Relaxed structures: V2H

In V2H, every V atom was replaced by Ni, As or Ta. Each began in the structure of V2H, and the atoms and the lattice relaxed within its symmetry.

V2H (C2/m), relaxed in PBE (Quantum ESPRESSO):
{"group": "C2/m", "cell": {"a": 4.436, "b": 2.953, "c": 4.454, "beta": 97.16}, "sites": [["H", "2a", 0, 0, 0], ["V", "4i", 0.2297, 0.5, 0.2677]]}

V2H (C2/m), relaxed in optB88-vdW (VASP):
{"group": "C2/m", "cell": {"a": 4.432, "b": 2.947, "c": 4.44, "beta": 97.15}, "sites": [["H", "2a", 0, 0, 0], ["V", "4i", 0.2304, 0.5, 0.2697]]}

Ni2H (R-3m), spin-polarized, relaxed in PBE (Quantum ESPRESSO):
{"group": "R-3m", "cell": {"a": 2.561, "c": 12.568}, "sites": [["H", "3a", 0, 0, 0], ["Ni", "6c", 0, 0, 0.2474]]}

Ni2H (started in R-3m), spin-polarized, relaxed in optB88-vdW (VASP):
{"group": "C2/m", "cell": {"a": 4.432, "b": 2.557, "c": 4.442, "beta": 109.47}, "sites": [["H", "2a", 0, 0, 0], ["Ni", "4i", 0.247, 0, 0.7412]]}

Ta2H (C2/m), unstable to distortion according to a learned potential, relaxed in PBE (Quantum ESPRESSO):
{"group": "C2/m", "cell": {"a": 4.866, "b": 3.259, "c": 4.903, "beta": 96.78}, "sites": [["H", "2a", 0, 0, 0], ["Ta", "4i", 0.2337, 0.5, 0.2627]]}

Ta2H (C2/m), unstable to distortion according to a learned potential, relaxed in optB88-vdW (VASP):
{"group": "C2/m", "cell": {"a": 4.859, "b": 3.262, "c": 4.895, "beta": 96.65}, "sites": [["H", "2a", 0, 0, 0], ["Ta", "4i", 0.2345, 0.5, 0.2638]]}

Ta2H (C2/m), held on the lattice of V2H, relaxed in PBE (Quantum ESPRESSO):
{"group": "C2/m", "cell": {"a": 4.436, "b": 2.953, "c": 4.454, "beta": 97.15}, "sites": [["H", "2a", 0, 0, 0], ["Ta", "4i", 0.2297, 0.5, 0.2609]]}

Ta2H (C2/m), held on the lattice of V2H, relaxed in optB88-vdW (VASP):
{"group": "C2/m", "cell": {"a": 4.432, "b": 2.947, "c": 4.439, "beta": 97.14}, "sites": [["H", "2a", 0, 0, 0], ["Ta", "4i", 0.2297, 0.5, 0.2613]]}
